Relaxed structures: HfSnO4

In HfSnO4, every Sn atom was replaced by V, Ge or Zr. Each began in the structure of HfSnO4, and the atoms and the lattice relaxed within its symmetry.

HfGeO4 (I41md), relaxed in r2SCAN:
{"group": "I4_1md", "cell": {"a": 6.55, "c": 6.145}, "sites": [["Ge", "4a", 0, 0, 0.7448], ["Hf", "4a", 0, 0, 0.2502], ["O", "8b", 0, 0.1908, 0.5219], ["O", "8b", 0, 0.1944, 0.9806]]}

HfZrO4 (I41md), relaxed in PBE:
{"group": "I4_1md", "cell": {"a": 6.916, "c": 6.502}, "sites": [["Hf", "4a", 0, 0, 0.25], ["O", "8b", 0, 0.1942, 0.0014], ["O", "8b", 0, 0.1948, 0.4985], ["Zr", "4a", 0, 0, 0.75]]}

HfGeO4 (I41md), held on the lattice of HfSnO4, relaxed in PBE:
{"group": "I4_1md", "cell": {"a": 6.864, "c": 6.499}, "sites": [["Ge", "4a", 0, 0, 0.7433], ["Hf", "4a", 0, 0, 0.2527], ["O", "8b", 0, 0.1869, 0.9836], ["O", "8b", 0, 0.189, 0.5183]]}
